Relaxed structures: SrNb2V2O11

In SrNb2V2O11, one V atom in 4 (site 1 of 2) was replaced by Sn or Ta. All runs used one cell of 32 atoms, in which the atoms and the lattice relaxed.

SrNb2V2O11 (Cm), relaxed in HSE06:
{"group": "Cm", "cell": {"a": 9.533, "b": 5.537, "c": 9.54, "beta": 109.37}, "sites": [["Nb", "2a", 0.0812, 0, 0.3887], ["Nb", "2a", 0.3223, 0.5, 0.6118], ["O", "2a", 0.0988, 0.5, 0.9907], ["O", "2a", 0.2275, 0, 0.2677], ["O", "2a", 0.2403, 0.5, 0.7835], ["O", "2a", 0.2713, 0, 0.0097], ["O", "2a", 0.4345, 0.5, 0.4775], ["O", "4b", 0.1947, 0.251, 0.5113], ["O", "4b", 0.4702, 0.2583, 0.7462], ["O", "4b", 0.4704, 0.2594, 0.2284], ["Sr", "2a", 0.4968, 0.5, 0.9999], ["V", "2a", 0.0692, 0.5, 0.8138], ["V", "2a", 0.3618, 0, 0.1864]]}

SrNb2V2O11 (Cm), relaxed in PBEsol:
{"group": "Cm", "cell": {"a": 9.528, "b": 5.545, "c": 9.457, "beta": 109.35}, "sites": [["Nb", "2a", 0.0821, 0, 0.3877], ["Nb", "2a", 0.3239, 0.5, 0.6131], ["O", "2a", 0.097, 0.5, 0.997], ["O", "2a", 0.2282, 0, 0.2679], ["O", "2a", 0.2449, 0.5, 0.7903], ["O", "2a", 0.2674, 0, 0.0029], ["O", "2a", 0.4278, 0.5, 0.4715], ["O", "4b", 0.1914, 0.2506, 0.5145], ["O", "4b", 0.471, 0.2601, 0.2246], ["O", "4b", 0.4722, 0.2593, 0.7463], ["Sr", "2a", 0, 0, 0], ["V", "2a", 0.0716, 0.5, 0.8172], ["V", "2a", 0.3622, 0, 0.1828]]}

SrNb2V2O11 (Cm), relaxed in r2SCAN:
{"group": "Cm", "cell": {"a": 9.527, "b": 5.552, "c": 9.504, "beta": 109.22}, "sites": [["Nb", "2a", 0.0839, 0, 0.3892], ["Nb", "2a", 0.3246, 0.5, 0.6114], ["O", "2a", 0.0963, 0.5, 0.9939], ["O", "2a", 0.2303, 0, 0.2711], ["O", "2a", 0.2443, 0.5, 0.7892], ["O", "2a", 0.2695, 0, 0.006], ["O", "2a", 0.4246, 0.5, 0.4684], ["O", "4b", 0.1897, 0.2505, 0.5161], ["O", "4b", 0.4721, 0.2591, 0.7442], ["O", "4b", 0.4722, 0.2593, 0.2259], ["Sr", "2a", 0.4978, 0.5, 0.9997], ["V", "2a", 0.0712, 0.5, 0.8153], ["V", "2a", 0.3636, 0, 0.1847]]}

SrNb2V2O11 (Cm), relaxed in r2SCAN+rVV10:
{"group": "Cm", "cell": {"a": 9.483, "b": 5.539, "c": 9.429, "beta": 109.16}, "sites": [["Nb", "2a", 0.0848, 0, 0.3897], ["Nb", "2a", 0.3253, 0.5, 0.6109], ["O", "2a", 0.0955, 0.5, 0.9961], ["O", "2a", 0.2321, 0, 0.2728], ["O", "2a", 0.2465, 0.5, 0.7927], ["O", "2a", 0.2692, 0, 0.0035], ["O", "2a", 0.4187, 0.5, 0.4628], ["O", "4b", 0.1867, 0.2504, 0.5191], ["O", "4b", 0.4732, 0.2595, 0.7431], ["O", "4b", 0.4734, 0.2592, 0.2244], ["Sr", "2a", 0.4987, 0.5, 0.9996], ["V", "2a", 0.0723, 0.5, 0.8164], ["V", "2a", 0.3646, 0, 0.1833]]}

Sn substituting for V (site 1 of 2) in SrNb2V2O11 (Cm), 1 in 4, spin-polarized, relaxed in HSE06:
32
Lattice="0 -5.6309 0 -1.6574 2.8154 -9.0526 9.5162 0 0.0341" pbc="T T T"
O 5.66 0 -8.776
Sn 1.364 -2.815 -7.308
V 6.087 0 -7.194
O 2.365 -1.225 -7.09
O 2.365 1.225 -7.09
O 6.963 -1.463 -6.907
O 6.963 1.463 -6.907
O -0.289 -2.815 -6.349
O 4.655 0 -6.284
Nb 2.78 0 -5.531
Nb 7.567 -2.815 -5.421
O 5.679 -2.815 -4.781
O 0.945 0 -4.82
O 3.252 -4.19 -4.408
O 3.252 -1.441 -4.408
O 8.05 -4.244 -4.291
O 8.05 -1.387 -4.291
Nb 4.293 -2.815 -3.594
Nb -0.41 0 -3.541
O 5.218 -4.174 -2.366
O 5.218 -1.456 -2.366
O 0.456 -4.268 -2.306
O 0.456 -1.363 -2.306
O 2.909 -2.815 -1.947
O 7.624 0 -1.931
V 5.916 0 -1.761
V 1.209 -2.815 -1.698
O 5.583 0 -0.164
O 0.966 -2.815 -0.096
Sr 4.858 -2.815 -0.111
O 2.258 0 -0.124
Sr 9.154 0 0.012

Sn substituting for V (site 1 of 2) in SrNb2V2O11 (Cm), 1 in 4, spin-polarized, relaxed in PBEsol:
32
Lattice="0 -5.6593 0 -1.7725 2.8296 -9.0828 9.3448 0 0.1872" pbc="T T T"
O 5.353 0 -8.633
Sn 1.369 -2.83 -7.53
V 5.938 0 -7.083
O 2.322 -1.224 -7.043
O 2.322 1.224 -7.043
O 6.837 -1.483 -6.827
O 6.837 1.483 -6.827
O -0.202 -2.83 -6.307
O 4.607 0 -6.037
Nb 2.625 0 -5.501
Nb 7.433 -2.83 -5.365
O 5.513 -2.83 -4.761
O 0.822 0 -4.808
O 3.083 -4.214 -4.326
O 3.083 -1.446 -4.326
O 7.799 -4.264 -4.143
O 7.799 -1.396 -4.143
Nb 4.12 -2.83 -3.57
Nb -0.552 0 -3.518
O 0.376 -4.285 -2.296
O 5.087 -4.195 -2.32
O 5.087 -1.464 -2.32
O 0.376 -1.374 -2.296
O 2.828 -2.83 -1.867
V 1.108 -2.83 -1.662
O 7.406 0 -1.704
V 5.673 0 -1.646
Sr 4.716 -2.83 -0.088
O 2.187 0 -0.135
O 5.148 0 -0.053
O 0.807 -2.83 -0.045
Sr 9.113 0 0.132

Sn substituting for V (site 1 of 2) in SrNb2V2O11 (Cm), 1 in 4, spin-polarized, relaxed in r2SCAN:
32
Lattice="0 -5.6452 0 -1.6884 2.8226 -9.0401 9.4924 0 0.071" pbc="T T T"
O 5.632 0 -8.761
Sn 1.356 -2.823 -7.352
V 6.07 0 -7.163
O 2.356 -1.229 -7.083
O 2.356 1.229 -7.083
O 6.957 -1.467 -6.874
O 6.957 1.467 -6.874
O -0.266 -2.823 -6.31
O 4.64 0 -6.23
Nb 2.731 0 -5.518
Nb 7.534 -2.823 -5.384
O 5.622 -2.823 -4.811
O 0.888 0 -4.837
O 3.186 -4.202 -4.366
O 3.186 -1.443 -4.366
O 7.98 -4.253 -4.217
O 7.98 -1.392 -4.217
Nb 4.25 -2.823 -3.588
Nb -0.45 0 -3.519
O 5.213 -4.182 -2.37
O 5.213 -1.464 -2.37
O 0.458 -4.278 -2.285
O 0.458 -1.367 -2.285
O 2.918 -2.823 -1.896
O 7.6 0 -1.852
V 1.205 -2.823 -1.662
V 5.875 0 -1.731
O 2.248 0 -0.163
Sr 4.863 -2.823 -0.107
O 5.476 0 -0.127
O 0.949 -2.823 -0.038
Sr 9.155 0 0.054

Sn substituting for V (site 1 of 2) in SrNb2V2O11 (Cm), 1 in 4, spin-polarized, relaxed in r2SCAN+rVV10:
32
Lattice="0 -5.6472 0 -1.7259 2.8236 -9.0037 9.3791 0 0.131" pbc="T T T"
O 5.506 0 -8.65
Sn 1.366 -2.824 -7.351
V 5.999 0 -7.066
O 2.341 -1.223 -7.04
O 2.341 1.223 -7.04
O 6.891 -1.467 -6.799
O 6.891 1.467 -6.799
O -0.22 -2.824 -6.235
O 4.613 0 -6.07
Nb 2.672 0 -5.472
Nb 7.446 -2.824 -5.306
O 5.5 -2.824 -4.817
O 0.811 0 -4.848
O 3.066 -4.201 -4.302
O 3.066 -1.446 -4.302
O 7.818 -4.254 -4.115
O 7.818 -1.394 -4.115
Nb 4.156 -2.824 -3.573
Nb -0.486 0 -3.501
O 5.137 -4.181 -2.364
O 5.137 -1.466 -2.364
O 0.431 -4.284 -2.273
O 0.431 -1.364 -2.273
O 2.873 -2.824 -1.841
O 7.47 0 -1.754
V 5.748 0 -1.698
V 1.16 -2.824 -1.64
O 2.226 0 -0.166
Sr 4.804 -2.824 -0.11
O 5.279 0 -0.104
O 0.89 -2.824 -0.018
Sr 9.048 0 0.108

Ta substituting for V (site 1 of 2) in SrNb2V2O11 (Cm), 1 in 4, relaxed in HSE06:
32
Lattice="0 -5.6106 0 -1.6506 2.8053 -9.086 9.4593 0 0.0404" pbc="T T T"
O 0.738 -2.805 -9.05
O 5.542 0 -8.793
Ta 1.313 -2.805 -7.365
V 6.036 0 -7.242
O 2.314 -1.265 -7.051
O 2.314 1.265 -7.051
O 6.928 -1.459 -6.965
O 6.928 1.459 -6.965
O -0.256 -2.805 -6.398
O 4.623 0 -6.277
Nb 7.434 -2.805 -5.456
Nb 2.786 0 -5.509
O 0.928 0 -4.858
O 5.617 -2.805 -4.81
O 3.23 -4.18 -4.376
O 3.23 -1.431 -4.376
O 7.978 -4.223 -4.345
O 7.978 -1.388 -4.345
Nb -0.427 0 -3.592
Nb 4.256 -2.805 -3.538
O 0.471 -4.253 -2.383
O 5.212 -4.156 -2.359
O 5.212 -1.455 -2.359
O 0.471 -1.357 -2.383
O 2.901 -2.805 -1.944
O 7.619 0 -1.921
V 1.182 -2.805 -1.745
V 5.914 0 -1.733
O 0.845 -2.805 -0.166
Sr 4.714 -2.805 -0.087
O 5.564 0 -0.146
Sr 9.34 0 -0.022

Ta substituting for V (site 1 of 2) in SrNb2V2O11 (Cm), 1 in 4, relaxed in PBEsol:
32
Lattice="0 -5.6231 0 -1.6796 2.8115 -8.9924 9.4595 0 0.0699" pbc="T T T"
O 5.531 0 -8.759
Ta 1.307 -2.812 -7.337
V 6.02 0 -7.186
O 2.294 -1.263 -6.995
O 2.294 1.263 -6.995
O 6.915 -1.469 -6.891
O 6.915 1.469 -6.891
O -0.271 -2.812 -6.377
O 4.593 0 -6.236
Nb 2.731 0 -5.452
Nb 7.404 -2.812 -5.396
O 5.593 -2.812 -4.763
O 0.899 0 -4.812
O 3.205 -4.191 -4.307
O 7.956 -4.23 -4.257
O 3.205 -1.432 -4.307
O 7.956 -1.393 -4.257
Nb 4.221 -2.812 -3.47
Nb -0.475 0 -3.519
O 0.473 -4.265 -2.329
O 5.221 -4.163 -2.309
O 5.221 -1.46 -2.309
O 0.473 -1.358 -2.329
O 2.918 -2.812 -1.863
O 7.629 0 -1.82
V 1.18 -2.812 -1.679
V 5.9 0 -1.66
O 0.825 -2.812 -0.084
Sr 4.76 -2.812 -0.063
O 5.5 0 -0.063
O 2.403 0 -0.037
Sr 9.384 0 0.02

Ta substituting for V (site 1 of 2) in SrNb2V2O11 (Cm), 1 in 4, relaxed in r2SCAN:
32
Lattice="0 -5.6287 0 -1.6783 2.8143 -9.0608 9.4465 0 0.0715" pbc="T T T"
O 5.519 0 -8.78
Ta 1.314 -2.814 -7.362
V 6.027 0 -7.215
O 2.31 -1.269 -7.037
O 2.31 1.269 -7.037
O 6.926 -1.466 -6.934
O 6.926 1.466 -6.934
O -0.242 -2.814 -6.364
O 4.617 0 -6.227
Nb 2.752 0 -5.487
Nb 7.407 -2.814 -5.418
O 0.88 0 -4.879
O 5.564 -2.814 -4.828
O 3.175 -4.194 -4.33
O 7.92 -4.236 -4.278
O 3.175 -1.434 -4.33
O 7.92 -1.393 -4.278
Nb -0.457 0 -3.57
Nb 4.223 -2.814 -3.518
O 0.474 -4.27 -2.372
O 0.474 -1.359 -2.372
O 5.212 -4.167 -2.348
O 5.212 -1.462 -2.348
O 2.905 -2.814 -1.891
O 7.61 0 -1.849
V 1.174 -2.814 -1.714
V 5.89 0 -1.695
O 0.815 -2.814 -0.122
Sr 4.726 -2.814 -0.076
O 5.496 0 -0.098
O 2.396 0 0.013
Sr 9.342 0 0.013

Ta substituting for V (site 1 of 2) in SrNb2V2O11 (Cm), 1 in 4, relaxed in r2SCAN+rVV10:
32
Lattice="0 -5.6221 0 -1.6889 2.811 -9.0011 9.3809 0 0.0942" pbc="T T T"
O 5.471 0 -8.714
Ta 1.313 -2.811 -7.324
V 5.991 0 -7.152
O 2.303 -1.265 -6.994
O 2.303 1.265 -6.994
O 6.89 -1.464 -6.876
O 6.89 1.464 -6.876
O -0.223 -2.811 -6.294
O 4.597 0 -6.141
Nb 7.35 -2.811 -5.355
Nb 2.72 0 -5.442
O 0.832 0 -4.883
O 5.484 -2.811 -4.831
O 3.104 -4.189 -4.273
O 3.104 -1.433 -4.273
O 7.821 -4.231 -4.202
O 7.821 -1.391 -4.202
Nb 4.177 -2.811 -3.496
Nb -0.468 0 -3.545
O 0.471 -4.267 -2.358
O 0.471 -1.355 -2.358
O 5.178 -4.161 -2.337
O 5.178 -1.461 -2.337
O 2.887 -2.811 -1.846
O 7.552 0 -1.789
V 1.159 -2.811 -1.69
V 5.833 0 -1.667
O 0.791 -2.811 -0.099
Sr 4.703 -2.811 -0.074
O 5.412 0 -0.074
O 2.382 0 -0.001
Sr 9.279 0 0.036
